MgYCu2Ga2 (P-3m1)

This crystal was modelled from MgYIr2Ga2 (P-3m1) by replacing Ir by Cu.

Structure relaxed by r2SCAN in a DFT program. Relaxed separately: the hybrid HSE06.

Computing times, on virtual CPUs of a shared AMD EPYC server
Method | k-points | One run
r2SCAN | 11×11×6 | 54 s on 1 CPU
r2SCAN+rVV10 | 11×11×6 | 40 s on 1 CPU
HSE06 | 9×9×5 | 60 s on 6 CPUs
One run is the wall time to compute the 6-atom cell from scratch, at fixed geometry with those k-points, plus any analysis of its bands, orbitals and charges, which differs between methods.

The plasma energy is the unscreened one, from the bands' slopes on the Fermi surface, which was sampled on a fine grid of its own, and not on the k-mesh. It is not the plasmon's energy, which is shifted by transitions between bands. Among metals that have been measured, Drude fits to optical data mostly come within 10% of such values for simple and noble metals. They are up to about 40% lower for transition metals and their compounds, and lower still for strongly correlated ones. The mean over directions is a root mean square. The resistivity is only the part that phonons cause in a perfect, ordered crystal, by the Boltzmann equation with harmonic phonons and no thermal expansion. In tests, half of 74 compounds measured 1.1 to 2 times r2SCAN's value, or 1.2 to 2.1 times PBEsol's, in part from their defects. A quarter measured more, carbides often several times as much, and a few about a third less than was computed. The mean over directions is the inverse of the mean conductivity, and is near a polycrystal's value. HSE06 tends to make a metal's bands too wide and its moments too large, so a GGA is often nearer to measurement.

The crystal is trigonal (P-3m1). Its primitive cell in POSCAR format:
MgYCu2Ga2
1.0
4.213 0 0
-2.1065 3.6486 0
0 0 6.7746
Mg Ga Y Cu
1 2 1 2
Direct
0 0 0.5
0.3333 0.6667 0.7192
0.6667 0.3333 0.2808
0 0 0
0.3333 0.6667 0.3031
0.6667 0.3333 0.6969

Formation energy (eV/atom): r2SCAN gives −0.429, HSE06 gives −0.420
Volume per atom (Å³): r2SCAN gives 17.36, HSE06 gives 17.74
Resistivity from phonons at 300 K (mean over directions), in μΩ cm: r2SCAN gives 16.7
Drude plasma energy (mean over directions), in eV: r2SCAN gives 5.65

It has no band gap in r2SCAN. It has none in HSE06 either.

At 0 K, r2SCAN finds no imaginary vibration in a supercell of 192 atoms.